Relaxed structures: In2GaAs3

In In2GaAs3, a fraction x of the Ga atoms was replaced by Al. Every composition used one cell of 12 atoms with 2 of these sites, and the atoms and the lattice relaxed.

In2GaAs3 (Cm), relaxed in PBEsol (GPAW):
{"group": "Cm", "cell": {"a": 7.291, "b": 12.615, "c": 4.196, "beta": 125.13}, "sites": [["As", "2a", 0.4775, 0.5, 0.9776], ["As", "4b", 0.0121, 0.34, 0.0121], ["Ga", "2a", 0.2489, 0.5, 0.249], ["In", "4b", 0.2496, 0.1642, 0.2496]]}
